Trigonal Y2HfP3 from first principles

The starting structure is a calculated one from the Open Quantum Materials Database.

Method
The DFT code relaxed the cell in r2SCAN, with the DFT code's soft PAW datasets, plane waves to 500 eV, Gaussian smearing of 0.1 eV. A copy was also relaxed with the hybrid HSE06.

Computing times, on virtual CPUs of a shared AMD EPYC server
Method | k-points | One run
r2SCAN | 11×11×4 | 26 s on 1 CPU
r2SCAN+SOC | 11×11×4 | 1.9 min on 4 CPUs
HSE06 | 9×9×3 | 29 s on 4 CPUs
One run is the wall time to compute the 6-atom cell from scratch, at fixed geometry with those k-points, plus any analysis of its bands, orbitals and charges, which differs between methods.

The formation energy's elemental references include orthorhombic P. The plasma energy is the unscreened one, from the bands' slopes on the Fermi surface, which was sampled on a fine grid of its own, and not on the k-mesh. It is not the plasmon's energy, which is shifted by transitions between bands. Among metals that have been measured, Drude fits to optical data mostly come within 10% of such values for simple and noble metals. They are up to about 40% lower for transition metals and their compounds, and lower still for strongly correlated ones. The mean over directions is a root mean square. Spin-orbit coupling can matter with Hf: in tests on metals with 5d elements, it lowered the plasma energy by 5% typically and 17% at most. The resistivity is only the part that phonons cause in a perfect, ordered crystal, by the Boltzmann equation with harmonic phonons and no thermal expansion. In tests, half of 74 compounds measured 1.1 to 2 times r2SCAN's value, or 1.2 to 2.1 times PBEsol's, in part from their defects. A quarter measured more, carbides often several times as much, and a few about a third less than was computed. Spin-orbit coupling is left out, and can matter with Hf: in tests with Ta, W, Re, Ir and Pt, leaving it out put the resistivity 4 to 36% low. The mean over directions is the inverse of the mean conductivity, and is near a polycrystal's value. HSE06 tends to make a metal's bands too wide and its moments too large, so a GGA is often nearer to measurement.

Structure
data_Y2HfP3
_symmetry_space_group_name_H-M 'P-3m1'
_symmetry_Int_Tables_number 164
_cell_length_a 3.887
_cell_length_b 3.887
_cell_length_c 9.6
_cell_angle_alpha 90
_cell_angle_beta 90
_cell_angle_gamma 120
loop_
_atom_site_label
_atom_site_fract_x
_atom_site_fract_y
_atom_site_fract_z
P1 0 0 0.5
P2 0.6667 0.3333 0.1506
Y1 0.3333 0.6667 0.3274
Hf1 0 0 0

Stability
At 0 K, r2SCAN finds no imaginary vibration in a supercell of 192 atoms.

Properties
Method | Formation energy (eV/atom) | Volume per atom (Å³) | Resistivity from phonons at 300 K (mean over directions), in μΩ cm | Drude plasma energy (mean over directions), in eV
r2SCAN | −1.730 | 20.93 | 22.2 | 4.08
HSE06 | −1.715 | 20.76 | n/a | n/a

It has no band gap in r2SCAN, and the states at the Fermi level are mainly Hf d and Y d. It has none in HSE06 either.